Relaxed structures: NiCu3Al3

In NiCu3Al3, every Ni atom was replaced by Co, Ru or Rh. Each began in the structure of NiCu3Al3, and the atoms and the lattice relaxed within its symmetry.

NiCu3Al3 (R3m), relaxed in PBEsol:
{"group": "R3m", "cell": {"a": 2.699, "c": 42.138}, "sites": [["Al", "3a", 0, 0, 0.284], ["Al", "3a", 0, 0, 0.428], ["Al", "3a", 0, 0, 0.8598], ["Cu", "3a", 0, 0, 0.1438], ["Cu", "3a", 0, 0, 0.7133], ["Cu", "3a", 0, 0, 0.9992], ["Ni", "3a", 0, 0, 0.5718]]}

NiCu3Al3 (R3m), relaxed in HSE06:
{"group": "R3m", "cell": {"a": 2.724, "c": 42.622}, "sites": [["Al", "3a", 0, 0, 0.1391], ["Al", "3a", 0, 0, 0.5716], ["Al", "3a", 0, 0, 0.7172], ["Cu", "3a", 0, 0, 0.0016], ["Cu", "3a", 0, 0, 0.2867], ["Cu", "3a", 0, 0, 0.8555], ["Ni", "3a", 0, 0, 0.4283]]}

NiCu3Al3 (R3m), relaxed in HISS:
{"group": "R3m", "cell": {"a": 2.715, "c": 42.544}, "sites": [["Al", "3a", 0, 0, 0.2826], ["Al", "3a", 0, 0, 0.4284], ["Al", "3a", 0, 0, 0.8611], ["Cu", "3a", 0, 0, 0.1446], ["Cu", "3a", 0, 0, 0.7133], ["Cu", "3a", 0, 0, 0.9983], ["Ni", "3a", 0, 0, 0.5717]]}

CoCu3Al3 (R3m), spin-polarized, relaxed in r2SCAN:
{"group": "R3m", "cell": {"a": 2.693, "c": 42.466}, "sites": [["Al", "3a", 0, 0, 0.2837], ["Al", "3a", 0, 0, 0.4281], ["Al", "3a", 0, 0, 0.8601], ["Co", "3a", 0, 0, 0.5718], ["Cu", "3a", 0, 0, 0.1437], ["Cu", "3a", 0, 0, 0.7134], ["Cu", "3a", 0, 0, 0.9992]]}

CoCu3Al3 (R3m), spin-polarized, relaxed in HSE06 (doubtful):
{"group": "R3m", "cell": {"a": 2.717, "c": 43.399}, "sites": [["Al", "3a", 0, 0, 0.1412], ["Al", "3a", 0, 0, 0.572], ["Al", "3a", 0, 0, 0.7151], ["Co", "3a", 0, 0, 0.4283], ["Cu", "3a", 0, 0, 0.0005], ["Cu", "3a", 0, 0, 0.2863], ["Cu", "3a", 0, 0, 0.8566]]}

CoCu3Al3 (R3m), spin-polarized, relaxed in HISS (doubtful):
{"group": "R3m", "cell": {"a": 2.719, "c": 43.502}, "sites": [["Al", "3a", 0, 0, 0.2858], ["Al", "3a", 0, 0, 0.4279], ["Al", "3a", 0, 0, 0.8579], ["Co", "3a", 0, 0, 0.5717], ["Cu", "3a", 0, 0, 0.1431], ["Cu", "3a", 0, 0, 0.7139], ["Cu", "3a", 0, 0, 0.9998]]}

RuCu3Al3 (R3m), relaxed in r2SCAN:
{"group": "R3m", "cell": {"a": 2.762, "c": 42.481}, "sites": [["Al", "3a", 0, 0, 0.2858], ["Al", "3a", 0, 0, 0.4277], ["Al", "3a", 0, 0, 0.8579], ["Cu", "3a", 0, 0, 0.0006], ["Cu", "3a", 0, 0, 0.1424], ["Cu", "3a", 0, 0, 0.7138], ["Ru", "3a", 0, 0, 0.5718]]}

RuCu3Al3 (R3m), relaxed in PBEsol:
{"group": "R3m", "cell": {"a": 2.756, "c": 42.339}, "sites": [["Al", "3a", 0, 0, 0.1424], ["Al", "3a", 0, 0, 0.5724], ["Al", "3a", 0, 0, 0.7139], ["Cu", "3a", 0, 0, 0.2862], ["Cu", "3a", 0, 0, 0.8577], ["Cu", "3a", 0, 0, 0.9993], ["Ru", "3a", 0, 0, 0.4282]]}

RuCu3Al3 (R3m), relaxed in HSE06:
{"group": "R3m", "cell": {"a": 2.787, "c": 42.73}, "sites": [["Al", "3a", 0, 0, 0.2842], ["Al", "3a", 0, 0, 0.428], ["Al", "3a", 0, 0, 0.8595], ["Cu", "3a", 0, 0, 0.1431], ["Cu", "3a", 0, 0, 0.7138], ["Cu", "3a", 0, 0, 0.9998], ["Ru", "3a", 0, 0, 0.5718]]}

RuCu3Al3 (R3m), relaxed in HISS:
{"group": "R3m", "cell": {"a": 2.778, "c": 42.737}, "sites": [["Al", "3a", 0, 0, 0.2839], ["Al", "3a", 0, 0, 0.428], ["Al", "3a", 0, 0, 0.8598], ["Cu", "3a", 0, 0, 0.1431], ["Cu", "3a", 0, 0, 0.7137], ["Cu", "3a", 0, 0, 0.9997], ["Ru", "3a", 0, 0, 0.5718]]}

RhCu3Al3 (R3m), relaxed in r2SCAN:
{"group": "R3m", "cell": {"a": 2.756, "c": 42.516}, "sites": [["Al", "3a", 0, 0, 0.286], ["Al", "3a", 0, 0, 0.4277], ["Al", "3a", 0, 0, 0.8577], ["Cu", "3a", 0, 0, 0.0005], ["Cu", "3a", 0, 0, 0.1426], ["Cu", "3a", 0, 0, 0.7138], ["Rh", "3a", 0, 0, 0.5718]]}

RhCu3Al3 (R3m), relaxed in PBEsol:
{"group": "R3m", "cell": {"a": 2.754, "c": 42.318}, "sites": [["Al", "3a", 0, 0, 0.1424], ["Al", "3a", 0, 0, 0.5724], ["Al", "3a", 0, 0, 0.7139], ["Cu", "3a", 0, 0, 0.2863], ["Cu", "3a", 0, 0, 0.8575], ["Cu", "3a", 0, 0, 0.9995], ["Rh", "3a", 0, 0, 0.4282]]}

RhCu3Al3 (R3m), relaxed in HSE06:
{"group": "R3m", "cell": {"a": 2.775, "c": 42.858}, "sites": [["Al", "3a", 0, 0, 0.2848], ["Al", "3a", 0, 0, 0.428], ["Al", "3a", 0, 0, 0.8587], ["Cu", "3a", 0, 0, 0.1432], ["Cu", "3a", 0, 0, 0.7139], ["Cu", "3a", 0, 0, 0.9997], ["Rh", "3a", 0, 0, 0.5717]]}

RhCu3Al3 (R3m), relaxed in HISS:
{"group": "R3m", "cell": {"a": 2.765, "c": 42.852}, "sites": [["Al", "3a", 0, 0, 0.1412], ["Al", "3a", 0, 0, 0.5719], ["Al", "3a", 0, 0, 0.7153], ["Cu", "3a", 0, 0, 0.0003], ["Cu", "3a", 0, 0, 0.2861], ["Cu", "3a", 0, 0, 0.8568], ["Rh", "3a", 0, 0, 0.4283]]}
